Orthorhombic TiNb7N8 from first principles

The starting structure is that of NbN (Fm-3m), with 1/8 of the Nb replaced by Ti in one ordered arrangement.

The geometry is from r2SCAN (VASP, 520 eV cutoff) under symmetry constraints. Values from PBEsol (VASP) and the machine-learned potential PET-OMAD-S follow a separate relaxation.

Computing times, on virtual CPUs of a shared AMD EPYC server
Method | k-points | One run
r2SCAN (VASP) | 5×5×10 | not given
r2SCAN (GPAW) | 5×5×10 | 24 min on 8 CPUs
PBEsol (VASP) | 5×5×10 | not given
revTPSS (VASP) | 5×5×10 | not given
PET-OMAD-S | n/a | under 1 s on 1 CPU
One run is the wall time to compute the 16-atom cell from scratch, at fixed geometry with those k-points, plus any analysis of its bands, orbitals and charges, which differs between methods.

A machine-learned potential finds that this structure, once disturbed, distorts and gains at least 50 meV per atom. The density of states is a broadened average over interpolated bands, and can be 20% or more from the value at the Fermi level itself. The k-mesh alone can make changes of about 3% in the density of states, so its trend here is hardly resolved.

The crystal is orthorhombic, Cmmm (No. 65), with a = 6.214 Å, b = 17.640 Å, c = 3.092 Å. Its sites are N 4e (1/4, 1/4, 0), 4j (0, 0.1166, 1/2), 4g (0.240, 0, 0), 4j (0, 0.3705, 1/2); Ti 2d (0, 0, 1/2); Nb 8p (0.247, 0.1242, 0), 4j (0, 0.2410, 1/2), 2c (0, 1/2, 1/2).

Method | Formation energy (eV/atom) | Volume per atom (Å³) | Bulk modulus (GPa) | Density of states within 0.4 eV of E_F (states/eV per atom)
r2SCAN | −1.268 | 10.59 | n/a | 0.43
PBEsol | −1.312 | 10.35 | n/a | 0.45
PET-OMAD-S | −1.284 | 10.37 | 307 | n/a

It has no band gap in r2SCAN, and the states at the Fermi level are mainly Nb d.

At 0 K, PET-OMAD-S finds it unstable, with imaginary vibration at the zone centre (down to 172i cm⁻¹).